Ta2NbIr3In3 (Amm2)

This crystal was built from TaIrAl (P-62m) by replacing 33.3% of the Ta by Nb in an ordered pattern, then replacing Al by In.

VASP relaxed the cell in r2SCAN, with PBE PAW potentials (Nb_sv, In_d, Ta_pv, Ir), a 450 eV cutoff, Gaussian smearing of 0.1 eV. A copy was also relaxed with PBEsol (GPAW) and the machine-learned potential PET-MAD-S 1.6.

Computing times, on virtual CPUs of a shared AMD EPYC server
Method | k-points | One run
r2SCAN (VASP) | 5×5×10 | not given
r2SCAN (GPAW) | 5×5×10 | 6.7 min on 8 CPUs
PBEsol (GPAW) | 5×5×10 | 2.5 min on 8 CPUs
SCAN (VASP) | 5×5×10 | not given
TM (VASP) | 5×5×10 | not given
PET-MAD-S 1.6 | n/a | under 1 s on 1 CPU
One run is the wall time to compute the 9-atom cell from scratch, at fixed geometry with those k-points, plus any analysis of its bands, orbitals and charges, which differs between methods.

The density of states is a broadened average over interpolated bands, and can be 20% or more from the value at the Fermi level itself.

Orthorhombic, Amm2 (No. 38), with a = 2.985 Å, b = 13.403 Å, c = 7.748 Å
In 2b (1/2, 0, 0.702), 4e (1/2, 0.1448, 0.149)
Nb 2a (0, 0, 0.371)
Ta 4d (0, 0.3149, 0.315)
Ir 2a (0, 0, 0.994), 4e (1/2, 0.3306, 0.002)

At 0 K, PET-MAD-S 1.6 finds a vibration that is very soft or unstable.

Formation energy (eV/atom): r2SCAN gives −0.333, PBEsol gives −0.279, PET-MAD-S 1.6 gives −0.312
Volume per atom (Å³): r2SCAN gives 17.22, PBEsol gives 16.84, PET-MAD-S 1.6 gives 17.17
Density of states at E_F (states/eV per atom): r2SCAN gives 0.40, PBEsol gives 0.42

It has no band gap in r2SCAN, and the states at the Fermi level are mainly Ir d and Ta d.